Relaxed structures: CaZrO3

Films of CaZrO3 with (100) faces were cut to different thicknesses. Each has the bulk's composition, and bare surfaces. The in-plane lattice was held at the bulk's, and all atoms relaxed.

CaZrO3 (Pnma), relaxed in PBE (Quantum ESPRESSO):
{"group": "Pnma", "cell": {"a": 5.803, "b": 8.068, "c": 5.615}, "sites": [["Ca", "4c", 0.0501, 0.75, 0.9868], ["O", "4c", 0.0411, 0.25, 0.6071], ["O", "8d", 0.2005, 0.0569, 0.1981], ["Zr", "4b", 0, 0, 0.5]]}

The (100) surface of CaZrO3 (Pnma), 5.8 Å film, relaxed in PBE (Quantum ESPRESSO):
20
Lattice="8.0675 0 0 0 5.6152 0 0 0 18.2366" pbc="T T F"
O 0.131 1.097 6.741
O 3.903 1.097 6.741
Ca 6.051 0.257 7.173
O 2.017 3.301 7.505
Ca 2.017 5.539 7.467
Zr 0.085 2.612 7.972
Zr 3.949 2.612 7.972
O 6.051 2.321 8.123
O 4.482 4.619 8.49
O 7.619 4.619 8.49
O 0.448 1.812 9.747
O 3.585 1.812 9.747
O 2.017 5.129 10.114
Zr 4.119 5.42 10.264
Zr 7.982 5.42 10.264
O 6.051 0.493 10.732
Ca 6.051 2.732 10.77
Ca 2.017 3.065 11.064
O 4.165 3.905 11.496
O 7.937 3.905 11.496

The (100) surface of CaZrO3 (Pnma), 8.7 Å film, relaxed in PBE (Quantum ESPRESSO):
30
Lattice="8.0675 0 0 0 5.6152 0 0 0 21.1404" pbc="T T F"
O 0.138 0.94 6.791
O 3.895 0.94 6.791
O 2.017 3.363 7.274
Ca 6.051 0.136 7.502
Zr 0.115 2.638 7.726
Zr 3.918 2.638 7.726
O 6.051 2.487 7.759
Ca 2.017 5.555 7.766
O 4.43 4.517 8.813
O 7.672 4.517 8.813
O 0.471 1.758 9.477
O 3.562 1.758 9.477
Ca 6.051 2.942 10.148
O 2.017 5.003 10.457
Zr 0 0 10.57
Zr 4.034 0 10.57
O 6.051 0.612 10.684
Ca 2.017 2.673 10.992
O 4.505 3.858 11.664
O 7.596 3.858 11.664
O 0.396 1.098 12.327
O 3.638 1.098 12.327
Ca 6.051 0.061 13.374
Zr 4.149 2.977 13.414
Zr 7.952 2.977 13.414
O 2.017 3.128 13.381
Ca 2.017 5.479 13.639
O 6.051 2.252 13.866
O 4.172 4.675 14.349
O 7.929 4.675 14.349

The (100) surface of CaZrO3 (Pnma), 11.6 Å film, relaxed in PBE (Quantum ESPRESSO):
40
Lattice="8.0675 0 0 0 5.6152 0 0 0 24.0441" pbc="T T F"
O 0.134 0.967 6.785
O 3.9 0.967 6.785
O 2.017 3.364 7.304
Ca 6.051 0.165 7.454
Ca 2.017 5.566 7.702
O 6.051 2.483 7.806
Zr 0.105 2.647 7.761
Zr 3.929 2.647 7.761
O 4.451 4.553 8.781
O 7.65 4.553 8.781
O 0.443 1.797 9.513
O 3.59 1.797 9.513
Ca 6.051 2.904 10.273
O 2.017 5.015 10.312
Zr 0.012 5.557 10.519
Zr 4.022 5.557 10.519
O 6.051 0.604 10.717
Ca 2.017 2.737 10.993
O 4.486 3.943 11.732
O 7.615 3.943 11.732
O 0.453 1.135 12.312
O 3.581 1.135 12.312
Ca 6.051 5.544 13.051
O 2.017 3.411 13.327
Zr 4.045 2.75 13.526
Zr 8.056 2.75 13.526
O 6.051 2.207 13.732
Ca 2.017 0.096 13.771
O 4.477 4.605 14.531
O 7.624 4.605 14.531
O 0.417 1.745 15.263
O 3.616 1.745 15.263
O 2.017 5.291 16.238
Ca 6.051 2.759 16.342
Zr 4.139 5.455 16.284
Zr 7.962 5.455 16.284
Ca 2.017 2.973 16.591
O 6.051 0.556 16.74
O 4.167 3.775 17.259
O 7.934 3.775 17.259
